Computed properties of GeHgTe2 (R-3m)

GeHgTe2 was built from PbZnS2 (R-3m; itself made from PbTe by substitution) by replacing S by Te, then replacing Zn by Hg, then replacing Pb by Ge.

We optimised the atoms and lattice with plane-wave PBEsol in Quantum ESPRESSO, keeping the symmetry. For comparison we relaxed it with the machine-learned potential PET-MAD-S 1.6 and PBE (VASP).

Computing times, on virtual CPUs of a shared server
Method | k-points | One run
PBEsol (Quantum ESPRESSO) | 9×9×9 | 87 s on 2 CPUs
PBE (VASP) | 9×9×9 | not given
SCAN (VASP) | 9×9×9 | not given
PET-MAD-S 1.6 | n/a | under 1 s on 1 CPU
One run is the wall time to compute the 4-atom cell from scratch, at fixed geometry with those k-points, plus any analysis of its bands, orbitals and charges, which differs between methods.

A machine-learned potential finds that this structure, once disturbed, distorts and gains at least 46 meV per atom. The density of states is a broadened average over interpolated bands, and can be 20% or more from the value at the Fermi level itself. The Fermi velocity is from interpolated bands, which at times puts it 10 to 20% too low.

data_GeHgTe2
_symmetry_space_group_name_H-M 'R-3m'
_symmetry_Int_Tables_number 166
_cell_length_a 4.197
_cell_length_b 4.197
_cell_length_c 20.61
_cell_angle_alpha 90
_cell_angle_beta 90
_cell_angle_gamma 120
loop_
_atom_site_label
_atom_site_fract_x
_atom_site_fract_y
_atom_site_fract_z
Te1 0 0 0.2543
Hg1 0 0 0.5
Ge1 0 0 0

Formation energy (eV/atom): PBEsol gives −0.077, PET-MAD-S 1.6 gives −0.040, PBE gives −0.050
Volume per atom (Å³): PBEsol gives 26.19, PET-MAD-S 1.6 gives 27.56, PBE gives 27.93
Bulk modulus (GPa): PET-MAD-S 1.6 gives 49
Density of states at E_F (states/eV per atom): PBEsol gives 0.39, PBE gives 0.41
Shear modulus (GPa): PET-MAD-S 1.6 gives 15
Debye temperature from elasticity (K): PET-MAD-S 1.6 gives 154
Highest phonon at Γ (cm⁻¹): PET-MAD-S 1.6 gives 149
Mean Fermi velocity (10⁵ m/s): PBEsol gives 8.9, PBE gives 7.8

It has no band gap in PBEsol.

At 0 K, local-orbital PBE in the program CP2K finds no imaginary vibration at the zone centre.